Relaxed structures: Ga5As4Sb

Films of Ga5As4Sb with (100) faces were cut to different thicknesses. Each has the bulk's composition, and bare surfaces. Indices refer to the conventional cell of the ordered crystal (Imm2). On the cubic axes of the simpler crystal in which As and Sb aren't told apart, (100) is of the type {110}. The in-plane lattice was held at the bulk's, and all atoms relaxed.

The (100) surface of Ga5As4Sb (Imm2), 8.1 Å film, relaxed in PBEsol (GPAW):
40
Lattice="20.4234 0 0 0 5.7624 0 0 0 19.1097" pbc="T T F"
Sb 0 1.419 6.016
As 4.174 1.43 6.275
As 8.13 1.385 6.279
As 12.294 1.385 6.279
As 16.249 1.43 6.275
Ga 10.212 2.48 6.959
Ga 2.153 2.615 6.966
Ga 6.167 2.633 7.034
Ga 14.256 2.633 7.034
Ga 18.27 2.615 6.966
Ga 0 0.043 8.297
Ga 4.088 0.179 8.409
Ga 16.336 0.179 8.409
Ga 8.068 0.213 8.463
Ga 12.355 0.213 8.463
As 2.084 4.471 8.553
As 6.093 4.483 8.625
Sb 10.212 4.458 8.635
As 14.33 4.483 8.625
As 18.339 4.471 8.553
Sb 0 1.577 10.474
As 4.118 1.602 10.485
As 16.305 1.602 10.485
As 8.128 1.59 10.557
As 12.296 1.59 10.557
Ga 2.143 3.094 10.647
Ga 18.28 3.094 10.647
Ga 6.124 3.06 10.7
Ga 14.299 3.06 10.7
Ga 10.212 2.924 10.812
Ga 4.045 5.514 12.076
Ga 8.059 5.496 12.143
Ga 12.365 5.496 12.143
Ga 16.379 5.514 12.076
Ga 0 5.361 12.15
As 2.082 4.266 12.831
As 6.038 4.312 12.834
As 14.386 4.312 12.834
As 18.341 4.266 12.831
Sb 10.212 4.3 13.094
